Computed properties of CrRu2 (Pnma)

The starting structure is a calculated one from the Alexandria database (agm003209519).

Method
We optimised the atoms and lattice with plane-wave PBEsol in VASP, keeping the symmetry. We then ran the hybrid HSE06 (VASP) on the result. For comparison we relaxed it with the machine-learned potential MACE-MPA-0 and r2SCAN (VASP).

Computing times, on virtual CPUs of a shared Intel Xeon server
Method | k-points | One run
PBEsol (VASP) | 6×8×4 | not given
r2SCAN (VASP) | 6×8×4 | not given
OFR2 (VASP) | 6×8×4 | not given
HSE06 (VASP) | 6×8×4 | not given
MACE-MPA-0 | n/a | under 1 s on 1 CPU
PBEsol+DMFT (w2dynamics) | 8×8×6 | 14 min on 16 CPUs
One run is the wall time to compute the 12-atom cell from scratch, at fixed geometry with those k-points, plus any analysis of its bands, orbitals and charges, which differs between methods. HSE06 (VASP) takes its exact exchange from every second k-point along each axis. DMFT's k-points and times are for primitive cells, which can have fewer atoms, and one run covers its bands and all the iterations of its loop.

The properties listed below are for a state with no moment on Cr. HSE06 tends to make a metal's bands too wide and its moments too large, so a GGA is often nearer to measurement. The density of states is a broadened average over interpolated bands, and can be 20% or more from the value at the Fermi level itself.

Structure
The crystal is orthorhombic (Pnma). Its primitive cell in fractional coordinates:
a, b, c = 5.144, 4.007, 7.465 Å; α, β, γ = 90°, 90°, 90°
Cr 0.7174 0.25 0.6095
Cr 0.2826 0.75 0.3905
Cr 0.7826 0.75 0.1095
Cr 0.2174 0.25 0.8905
Ru 0.5373 0.25 0.2856
Ru 0.4627 0.75 0.7144
Ru 0.9627 0.75 0.7856
Ru 0.0373 0.25 0.2144
Ru 0.6864 0.25 0.9355
Ru 0.3136 0.75 0.0645
Ru 0.8136 0.75 0.4355
Ru 0.1864 0.25 0.5645

Stability
At 0 K, MACE-MPA-0 finds no imaginary vibration in a supercell of 48 atoms. In PBEsol it is unstable against its elements.

Properties
Formation energy (eV/atom): PBEsol gives 0.079, MACE-MPA-0 gives 0.086, r2SCAN gives 0.167
Volume per atom (Å³): PBEsol gives 12.82, MACE-MPA-0 gives 13.32, r2SCAN gives 13.02
Bulk modulus (GPa): MACE-MPA-0 gives 284
Density of states within 0.4 eV of E_F (states/eV per atom): PBEsol gives 0.86, HSE06 gives 0.51, r2SCAN gives 0.83

It has no band gap in PBEsol, and the states at the Fermi level are mainly Cr d and Ru d. It has none in HSE06 either. Dynamical mean-field theory (PBEsol+DMFT in w2dynamics; U = 4.5 eV and J = 0.7 eV on Cr d; U = 4.7 eV and J = 0.62 eV on Ru d) describes the paramagnet at 600 K. Such results depend on U and J. The paramagnet is a Fermi liquid. It has a mass enhancement of 1.3 and no large unscreened d moment.